Relaxed structures: Ca2PdCuP2

Biaxial strain was applied to Ca2PdCuP2 in the (0001) plane. Positive strain is tensile. The atoms and the rest of the lattice relaxed, so that the only stress is the imposed one.

Ca2PdCuP2 (P-6m2), relaxed in r2SCAN (VASP):
{"group": "P-6m2", "cell": {"a": 4.034, "c": 8.186}, "sites": [["Ca", "2g", 0, 0, 0.2521], ["Cu", "1f", "2/3", "1/3", 0.5], ["P", "1d", "1/3", "2/3", 0.5], ["P", "1e", "2/3", "1/3", 0], ["Pd", "1c", "1/3", "2/3", 0]]}

Ca2PdCuP2 (P-6m2), relaxed in SCAN (VASP):
{"group": "P-6m2", "cell": {"a": 4.016, "c": 8.173}, "sites": [["Ca", "2g", 0, 0, 0.2519], ["Cu", "1f", "2/3", "1/3", 0.5], ["P", "1d", "1/3", "2/3", 0.5], ["P", "1e", "2/3", "1/3", 0], ["Pd", "1c", "1/3", "2/3", 0]]}

Ca2PdCuP2 (P-6m2), relaxed in OFR2 (VASP):
{"group": "P-6m2", "cell": {"a": 4.015, "c": 8.105}, "sites": [["Ca", "2g", 0, 0, 0.252], ["Cu", "1f", "2/3", "1/3", 0.5], ["P", "1d", "1/3", "2/3", 0.5], ["P", "1e", "2/3", "1/3", 0], ["Pd", "1c", "1/3", "2/3", 0]]}

Ca2PdCuP2 (P-6m2), relaxed in LDA (SIESTA):
{"group": "P-6m2", "cell": {"a": 3.985, "c": 7.952}, "sites": [["Ca", "2g", 0, 0, 0.2523], ["Cu", "1f", "2/3", "1/3", 0.5], ["P", "1d", "1/3", "2/3", 0.5], ["P", "1e", "2/3", "1/3", 0], ["Pd", "1c", "1/3", "2/3", 0]]}

Ca2PdCuP2 (P-6m2), -1% biaxial strain in the (0001) plane, relaxed in r2SCAN (VASP):
{"group": "P-6m2", "cell": {"a": 3.994, "c": 8.24}, "sites": [["Ca", "2g", 0, 0, 0.2524], ["Cu", "1f", "2/3", "1/3", 0.5], ["P", "1d", "1/3", "2/3", 0.5], ["P", "1e", "2/3", "1/3", 0], ["Pd", "1c", "1/3", "2/3", 0]]}

Ca2PdCuP2 (P-6m2), -1% biaxial strain in the (0001) plane, relaxed in PBEsol (VASP):
{"group": "P-6m2", "cell": {"a": 3.966, "c": 8.157}, "sites": [["Ca", "2g", 0, 0, 0.2524], ["Cu", "1f", "2/3", "1/3", 0.5], ["P", "1d", "1/3", "2/3", 0.5], ["P", "1e", "2/3", "1/3", 0], ["Pd", "1c", "1/3", "2/3", 0]]}

Ca2PdCuP2 (P-6m2), -1% biaxial strain in the (0001) plane, relaxed in OFR2 (VASP):
{"group": "P-6m2", "cell": {"a": 3.975, "c": 8.162}, "sites": [["Ca", "2g", 0, 0, 0.2523], ["Cu", "1f", "2/3", "1/3", 0.5], ["P", "1d", "1/3", "2/3", 0.5], ["P", "1e", "2/3", "1/3", 0], ["Pd", "1c", "1/3", "2/3", 0]]}

Ca2PdCuP2 (P-6m2), -1% biaxial strain in the (0001) plane, relaxed in LDA (SIESTA):
{"group": "P-6m2", "cell": {"a": 3.945, "c": 8.012}, "sites": [["Ca", "2g", 0, 0, 0.2526], ["Cu", "1f", "2/3", "1/3", 0.5], ["P", "1d", "1/3", "2/3", 0.5], ["P", "1e", "2/3", "1/3", 0], ["Pd", "1c", "1/3", "2/3", 0]]}

Ca2PdCuP2 (P-6m2), +1% biaxial strain in the (0001) plane, relaxed in r2SCAN (VASP):
{"group": "P-6m2", "cell": {"a": 4.075, "c": 8.134}, "sites": [["Ca", "2g", 0, 0, 0.2517], ["Cu", "1f", "2/3", "1/3", 0.5], ["P", "1d", "1/3", "2/3", 0.5], ["P", "1e", "2/3", "1/3", 0], ["Pd", "1c", "1/3", "2/3", 0]]}

Ca2PdCuP2 (P-6m2), +1% biaxial strain in the (0001) plane, relaxed in PBEsol (VASP):
{"group": "P-6m2", "cell": {"a": 4.046, "c": 8.043}, "sites": [["Ca", "2g", 0, 0, 0.2518], ["Cu", "1f", "2/3", "1/3", 0.5], ["P", "1d", "1/3", "2/3", 0.5], ["P", "1e", "2/3", "1/3", 0], ["Pd", "1c", "1/3", "2/3", 0]]}

Ca2PdCuP2 (P-6m2), +1% biaxial strain in the (0001) plane, relaxed in OFR2 (VASP):
{"group": "P-6m2", "cell": {"a": 4.055, "c": 8.05}, "sites": [["Ca", "2g", 0, 0, 0.2517], ["Cu", "1f", "2/3", "1/3", 0.5], ["P", "1d", "1/3", "2/3", 0.5], ["P", "1e", "2/3", "1/3", 0], ["Pd", "1c", "1/3", "2/3", 0]]}

Ca2PdCuP2 (P-6m2), +1% biaxial strain in the (0001) plane, relaxed in LDA (SIESTA):
{"group": "P-6m2", "cell": {"a": 4.024, "c": 7.889}, "sites": [["Ca", "2g", 0, 0, 0.252], ["Cu", "1f", "2/3", "1/3", 0.5], ["P", "1d", "1/3", "2/3", 0.5], ["P", "1e", "2/3", "1/3", 0], ["Pd", "1c", "1/3", "2/3", 0]]}

Ca2PdCuP2 (P-6m2), +2% biaxial strain in the (0001) plane, relaxed in r2SCAN (VASP):
{"group": "P-6m2", "cell": {"a": 4.115, "c": 8.08}, "sites": [["Ca", "2g", 0, 0, 0.2514], ["Cu", "1f", "2/3", "1/3", 0.5], ["P", "1d", "1/3", "2/3", 0.5], ["P", "1e", "2/3", "1/3", 0], ["Pd", "1c", "1/3", "2/3", 0]]}

Ca2PdCuP2 (P-6m2), +2% biaxial strain in the (0001) plane, relaxed in PBEsol (VASP):
{"group": "P-6m2", "cell": {"a": 4.086, "c": 7.984}, "sites": [["Ca", "2g", 0, 0, 0.2515], ["Cu", "1f", "2/3", "1/3", 0.5], ["P", "1d", "1/3", "2/3", 0.5], ["P", "1e", "2/3", "1/3", 0], ["Pd", "1c", "1/3", "2/3", 0]]}

Ca2PdCuP2 (P-6m2), +2% biaxial strain in the (0001) plane, relaxed in SCAN (VASP):
{"group": "P-6m2", "cell": {"a": 4.097, "c": 8.072}, "sites": [["Ca", "2g", 0, 0, 0.2509], ["Cu", "1f", "2/3", "1/3", 0.5], ["P", "1d", "1/3", "2/3", 0.5], ["P", "1e", "2/3", "1/3", 0], ["Pd", "1c", "1/3", "2/3", 0]]}

Ca2PdCuP2 (P-6m2), +2% biaxial strain in the (0001) plane, relaxed in OFR2 (VASP):
{"group": "P-6m2", "cell": {"a": 4.095, "c": 7.997}, "sites": [["Ca", "2g", 0, 0, 0.2514], ["Cu", "1f", "2/3", "1/3", 0.5], ["P", "1d", "1/3", "2/3", 0.5], ["P", "1e", "2/3", "1/3", 0], ["Pd", "1c", "1/3", "2/3", 0]]}

Ca2PdCuP2 (P-6m2), +2% biaxial strain in the (0001) plane, relaxed in LDA (SIESTA):
{"group": "P-6m2", "cell": {"a": 4.064, "c": 7.826}, "sites": [["Ca", "2g", 0, 0, 0.2518], ["Cu", "1f", "2/3", "1/3", 0.5], ["P", "1d", "1/3", "2/3", 0.5], ["P", "1e", "2/3", "1/3", 0], ["Pd", "1c", "1/3", "2/3", 0]]}

Ca2PdCuP2 (P-6m2), +2% biaxial strain in the (0001) plane, other dimensions held, relaxed in r2SCAN (VASP):
{"group": "P-6m2", "cell": {"a": 4.115, "c": 8.188}, "sites": [["Ca", "2g", 0, 0, 0.2511], ["Cu", "1f", "2/3", "1/3", 0.5], ["P", "1d", "1/3", "2/3", 0.5], ["P", "1e", "2/3", "1/3", 0], ["Pd", "1c", "1/3", "2/3", 0]]}

Ca2PdCuP2 (P-6m2), +2% biaxial strain in the (0001) plane, other dimensions held, relaxed in PBEsol (VASP):
{"group": "P-6m2", "cell": {"a": 4.086, "c": 8.1}, "sites": [["Ca", "2g", 0, 0, 0.2512], ["Cu", "1f", "2/3", "1/3", 0.5], ["P", "1d", "1/3", "2/3", 0.5], ["P", "1e", "2/3", "1/3", 0], ["Pd", "1c", "1/3", "2/3", 0]]}

Ca2PdCuP2 (P-6m2), +2% biaxial strain in the (0001) plane, other dimensions held, relaxed in OFR2 (VASP):
{"group": "P-6m2", "cell": {"a": 4.095, "c": 8.104}, "sites": [["Ca", "2g", 0, 0, 0.2511], ["Cu", "1f", "2/3", "1/3", 0.5], ["P", "1d", "1/3", "2/3", 0.5], ["P", "1e", "2/3", "1/3", 0], ["Pd", "1c", "1/3", "2/3", 0]]}

Ca2PdCuP2 (P-6m2), +2% biaxial strain in the (0001) plane, other dimensions held, relaxed in LDA (SIESTA):
{"group": "P-6m2", "cell": {"a": 4.064, "c": 7.952}, "sites": [["Ca", "2g", 0, 0, 0.2514], ["Cu", "1f", "2/3", "1/3", 0.5], ["P", "1d", "1/3", "2/3", 0.5], ["P", "1e", "2/3", "1/3", 0], ["Pd", "1c", "1/3", "2/3", 0]]}
